Relaxed structures: Si3N4

The crystal structure of Si3N4 was changed from P63/m to I-43d or Fd-3m. The composition was held, and the atoms and the lattice relaxed within each structure's symmetry.

Si3N4 (P63/m), relaxed in WC (SIESTA):
{"group": "P6_3/m", "cell": {"a": 7.655, "c": 2.918}, "sites": [["N", "2d", "1/3", "2/3", 0.75], ["N", "6h", 0.0287, 0.33, 0.25], ["Si", "6h", 0.1731, 0.4064, 0.75]]}

Si3N4 (Fd-3m), relaxed in WC (SIESTA):
{"group": "Fd-3m", "origin": 2, "cell": {"a": 7.771}, "sites": [["N", "32e", 0.0077, 0.0077, 0.7423], ["Si", "8a", 0.125, 0.125, 0.125], ["Si", "16d", 0, 0, 0.5]]}
